Relaxed structures: TaMoSe4

One point defect at a time was put into TaMoSe4: Se vacancy (next to 3 Ta); Cu interstitial. The perfect cell has 24 atoms. Its lattice was held, and the atoms relaxed.

A neutral Cu interstitial in TaMoSe4 (P-6m2), 24-atom cell, relaxed in PBE+D3(BJ):
{"group": "P3m1", "cell": {"a": 6.705, "c": 12.658}, "sites": [["Cu", "1b", "1/3", "2/3", 0.7913], ["Mo", "1a", 0, 0, 0.4974], ["Mo", "3d", 0.5031, 0.0063, 0.4952], ["Se", "1a", 0, 0, 0.151], ["Se", "1a", 0, 0, 0.8704], ["Se", "1b", "1/3", "2/3", 0.3667], ["Se", "1b", "1/3", "2/3", 0.616], ["Se", "3d", 0.3321, 0.166, 0.3656], ["Se", "3d", 0.3346, 0.1673, 0.6274], ["Se", "3d", 0.5003, 0.0006, 0.1424], ["Se", "3d", 0.5089, 0.0178, 0.8782], ["Ta", "1b", "1/3", "2/3", 0.0098], ["Ta", "3d", 0.3174, 0.1587, 0.0119]]}
